Magnetic moments of Ba2Sm2Fe4O11 (Cmmm)

The starting structure is Materials Project mp-704632.

VASP relaxed the atoms and the lattice in PBE+U, with PBE PAW potentials (O, Fe_pv, Ba_sv_GW, Sm_3), a 520 eV cutoff, Gaussian smearing of 0.05 eV, U = 5.3 eV on Fe d and 3×3×6 k-points along the computed cell's own vectors. r2SCAN was run once at that geometry, with no U, from the same starting spins. The spins are collinear and spin–orbit coupling is left out, so no moment has an orbital part. An atom's moment is the part within a sphere round it, so the atoms' moments needn't add up to the cell's. In a test, such moments on V to Ni lay typically 0.2 to 0.4 μB from measured ordered moments. In a test, a search of spin orders like the one below ended with antiparallel spins for three in four known antiferromagnets, and with parallel ones for seven in eight ferromagnets.

Computing times, on virtual CPUs of a shared server
Method | k-points | Work | Runs | Total CPU time
PBE+U (VASP) | 3×3×6 | 1 cell of 19 atoms, relaxed | 6 | 99 min
r2SCAN (VASP) | 3×3×6 | 1 cell of 19 atoms, fixed geometry | 1 | 38 min
A total includes any relaxation, mostly from another method's geometry, and further runs for band edges, spin states, other properties or references, whose cells and meshes can differ.

A machine-learned potential finds that the relaxed structure, once disturbed, distorts and gains about 6 meV per atom or more. The 4f electrons of Sm are frozen in the core, as in Sm³⁺, so no computed moment includes theirs. By Hund's rules the free ion has 0.71 μB, from spin and orbit together, and a crystal's field can lower that. The PBE+U formation energy is against the pure elements, each relaxed by the same method but with no U on Fe. It includes the fitted corrections of Wang et al. (2021) that the Materials Project uses: −0.687 eV for each O and −2.256 eV for each Fe. In a test on known compounds, such values lay typically 0.05 eV per atom from measured enthalpies, and over 0.18 in one case of ten. It doesn't show whether the crystal is stable against other compounds.

The crystal is orthorhombic, Cmmm (No. 65), with a = 8.018 Å, b = 15.647 Å, c = 3.930 Å. These and the sites are of the conventional cell, and the computed one has 19 atoms.

Element | Site | Position | Spin moment in PBE+U, without the 4f electrons of Sm (μB) | Spin moment in r2SCAN, without the 4f electrons of Sm (μB)
O | 8p | 0.2586, 0.1040, 0 | 0.03 | 0.03
O | 4i | 0, 0.2527, 0 | 0.06 | 0.07
O | 4j | 0, 0.4097, 1/2 | 0.17 | 0.21
O | 4j | 0, 0.1172, 1/2 | −0.16 | −0.20
O | 2a | 0, 0, 0 | −0.18 | −0.22
Fe | 4i | 0, 0.3764, 0 | 4.18 | 3.94
Fe | 4i | 0, 0.1240, 0 | −4.26 | −4.01
Ba | 4f | 1/4, 1/4, 1/2 | 0.00 | 0.00
Sm | 4h | 0.2283, 0, 1/2 | 0.00 | 0.00

Net spin moment of the 19-atom cell, without the 4f electrons of Sm: PBE+U gives 0.00 μB, r2SCAN gives 0.00 μB
Formation energy: PBE+U gives −2.588 eV/atom
Volume: PBE+U gives 12.98 Å³ per atom

In PBE+U the state given has antiparallel spins that cancel, and a gap at the computed k-points. Its spins started with sizes of 5 μB on Fe. The crystal was first relaxed from a start with parallel spins, and two other patterns of signs were then tried at that geometry. The lower lay 140 meV per atom of Fe below the first state, so it was relaxed in its turn and is the one given. The first had parallel spins, with a net moment of 20.00 μB for this cell. An order that wasn't tried may lie lower. The relaxation kept the symmetry of the atoms and their starting spins. Any distortions of under 0.02 Å were then averaged out.